Relaxed structures: SbTaBr8

In SbTaBr8, every Sb atom was replaced by P, As or Bi. Each began in the structure of SbTaBr8, and the atoms and the lattice relaxed within its symmetry.

AsTaBr8 (P2/m), held on the lattice of SbTaBr8, relaxed in PBE+D3(BJ):
{"group": "P2/m", "cell": {"a": 6.16, "b": 7.598, "c": 6.719, "beta": 93.32}, "sites": [["As", "1b", 0, 0.5, 0], ["Br", "2m", 0.2763, 0, 0.2911], ["Br", "2n", 0.2329, 0.5, 0.3186], ["Br", "4o", 0.2592, 0.2383, 0.8254], ["Ta", "1d", 0.5, 0, 0]]}
